Relaxed structures: Sc3HfCu2

In Sc3HfCu2, a fraction x of the Hf atoms was replaced by Zr. Every composition used one cell of 12 atoms with 2 of these sites, and the atoms and the lattice relaxed.

Sc3HfCu2 (P4/mmm), relaxed in SG4 (VASP):
{"group": "P4/mmm", "cell": {"a": 3.191, "c": 10.948}, "sites": [["Cu", "2h", 0.5, 0.5, 0.1472], ["Hf", "1d", 0.5, 0.5, 0.5], ["Sc", "1a", 0, 0, 0], ["Sc", "2g", 0, 0, 0.2984]]}

Sc6HfZrCu4 (I4/mmm), relaxed in PBEsol (our DFT code):
{"group": "I4/mmm", "cell": {"a": 4.506, "c": 21.822}, "sites": [["Cu", "4e", 0, 0, 0.1764], ["Cu", "4e", 0, 0, 0.3237], ["Hf", "2a", 0, 0, 0], ["Sc", "4d", 0, 0.5, 0.25], ["Sc", "8g", 0, 0.5, 0.1013], ["Zr", "2b", 0, 0, 0.5]]}

Sc6HfZrCu4 (I4/mmm), relaxed in SG4 (VASP):
{"group": "I4/mmm", "cell": {"a": 4.521, "c": 21.911}, "sites": [["Cu", "4e", 0, 0, 0.1764], ["Cu", "4e", 0, 0, 0.3236], ["Hf", "2a", 0, 0, 0], ["Sc", "4d", 0, 0.5, 0.25], ["Sc", "8g", 0, 0.5, 0.1012], ["Zr", "2b", 0, 0, 0.5]]}

Sc6HfZrCu4 (I4/mmm), relaxed in HSE06 (our DFT code):
{"group": "I4/mmm", "cell": {"a": 4.583, "c": 22.313}, "sites": [["Cu", "4e", 0, 0, 0.1762], ["Cu", "4e", 0, 0, 0.3237], ["Hf", "2a", 0, 0, 0], ["Sc", "4d", 0, 0.5, 0.25], ["Sc", "8g", 0, 0.5, 0.1018], ["Zr", "2b", 0, 0, 0.5]]}

Sc3ZrCu2 (P4/mmm), relaxed in PBEsol (our DFT code):
{"group": "P4/mmm", "cell": {"a": 3.192, "c": 10.916}, "sites": [["Cu", "2h", 0.5, 0.5, 0.1473], ["Sc", "1a", 0, 0, 0], ["Sc", "2g", 0, 0, 0.2967], ["Zr", "1d", 0.5, 0.5, 0.5]]}

Sc3ZrCu2 (P4/mmm), relaxed in SG4 (VASP):
{"group": "P4/mmm", "cell": {"a": 3.202, "c": 10.959}, "sites": [["Cu", "2h", 0.5, 0.5, 0.1472], ["Sc", "1a", 0, 0, 0], ["Sc", "2g", 0, 0, 0.2967], ["Zr", "1d", 0.5, 0.5, 0.5]]}

Sc3ZrCu2 (P4/mmm), relaxed in HSE06 (our DFT code):
{"group": "P4/mmm", "cell": {"a": 3.247, "c": 11.15}, "sites": [["Cu", "2h", 0.5, 0.5, 0.1478], ["Sc", "1a", 0, 0, 0], ["Sc", "2g", 0, 0, 0.2959], ["Zr", "1d", 0.5, 0.5, 0.5]]}
